Tetragonal ThNp3O4Se4 from first principles

ThNp3O4Se4 was derived from NpOSe (P4/nmm) by replacing 25% of the Np by Th in an ordered pattern.

VASP relaxed the cell in PBEsol, with PBE PAW potentials (O, Se, Th, Np), a 520 eV cutoff, Gaussian smearing of 0.1 eV. A copy was also relaxed with the machine-learned potential MACE-MPA-0.

Computing times, on virtual CPUs of a shared Intel Xeon server
Method | k-points | One run
PBEsol (VASP) | 6×6×6 | 4.6 min on 8 CPUs
r2SCAN (VASP) | 6×6×6 | 15 min on 6 CPUs
HSE06 (VASP) | 4×4×4 | 2.3 h on 16 CPUs
MACE-MPA-0 | n/a | under 1 s on 1 CPU
One run is the wall time to compute the 12-atom cell from scratch, at fixed geometry with those k-points, plus any analysis of its bands, orbitals and charges, which differs between methods.

In compounds of U, Np and Pu the orbital moment opposes the spin and is usually the larger, so a spin moment doesn't compare with a measured moment. A false metallic state tends to favour parallel spins. Real UO2, for one, is an antiferromagnet, and NpO2 and PuO2 have no ordered moment. Spin-orbit coupling is left out of the properties listed below, though it is strong in a 5f shell. PBEsol: Without a Hubbard U, the 5f levels lie too near the Fermi level, and PBEsol's volumes for magnetic 5f compounds are typically 4 to 5% below the measured ones. Bulk ThNp3O4Se4 was computed with parallel spins. At its relaxed geometry under PBEsol, one antiparallel start ends about 135 meV per magnetic atom higher, and no other order was tried.

The crystal is tetragonal, I4mm (No. 107), with a = 5.467 Å, c = 13.851 Å. Its sites are O 8c (0.248, 0.248, 0.2485); Se 2a (0, 0, 0.0689), 2a (0, 0, 0.5645), 4b (0, 1/2, 0.4359); Th 2a (0, 0, 0.8476); Np 2a (0, 0, 0.3364), 4b (0, 1/2, 0.1583).

At 0 K, MACE-MPA-0 finds no imaginary vibration in a supercell of 48 atoms. Its PBEsol energy of mixing from NpOSe and ThOSe in the P4/nmm structure is +33 meV/atom.

Formation energy (eV/atom): PBEsol gives −2.310, MACE-MPA-0 gives −2.422
Spin moment per atom (μB): PBEsol gives 0.75
Volume per atom (Å³): PBEsol gives 17.25, MACE-MPA-0 gives 18.08
Bulk modulus (GPa): MACE-MPA-0 gives 95